Y2ScAlGa4N8 (C2/m)

This crystal was modelled from YScIn2N4 (R-3m; itself made from ScN by substitution) by replacing In by Ga, then replacing 50% of the Sc by Al in an ordered pattern.

Method
We optimised the atoms and lattice with plane-wave PBEsol in VASP, keeping the symmetry. We then ran r2SCAN (VASP) on the result. For comparison we relaxed it with the machine-learned potential PET-MAD-S 1.6.

Computing times, on virtual CPUs of a shared server
Method | k-points | One run
PBEsol (VASP) | 8×5×8 | 2.5 min on 8 CPUs
r2SCAN (VASP) | 8×5×8 | 6.4 min on 8 CPUs
PET-MAD-S 1.6 | n/a | under 1 s on 1 CPU
One run is the wall time to compute the 16-atom cell from scratch, at fixed geometry with those k-points, plus any analysis of its bands, orbitals and charges, which differs between methods.

In PBEsol, the valence edge lies off the points of symmetry and was only roughly located, which at times puts the hole mass 10% or more off.

Structure
The crystal is monoclinic (C2/m). Its primitive cell in extended XYZ format, in Å:
16
Lattice="-3.1059 0 0 0 -5.6135 -0.135 1.553 1.1784 10.0309" pbc="T T T"
N 0 -3.935 1.037
N -1.553 -0.868 1.199
N -1.553 -0.5 8.859
N 0 -3.567 8.696
N -1.553 -4.554 6.285
N 0 -1.856 6.405
N 0 0.119 3.611
N -1.553 -2.579 3.491
Al 0 0 0
Sc -1.553 -2.807 -0.068
Y 0 -3.625 4.768
Y -1.553 -0.81 5.128
Ga -1.553 -4.675 2.192
Ga 0 -1.608 2.473
Ga 0 0.24 7.704
Ga -1.553 -2.827 7.423

Properties
Property | Method and value
Band gap (eV) | PBEsol gives 1.31, r2SCAN gives 1.82
Formation energy (eV/atom) | PBEsol gives −0.877, PET-MAD-S 1.6 gives −0.946
Volume per atom (Å³) | PBEsol gives 10.90, PET-MAD-S 1.6 gives 11.01
Harmonic-mean electron mass (m_e) | PBEsol gives 0.498
Harmonic-mean hole mass (m_e) | PBEsol gives 0.59

In PBEsol the gap is indirect; the valence edge is mainly N p.

Stability
At 0 K, PET-MAD-S 1.6 finds almost no stiffness against one strain.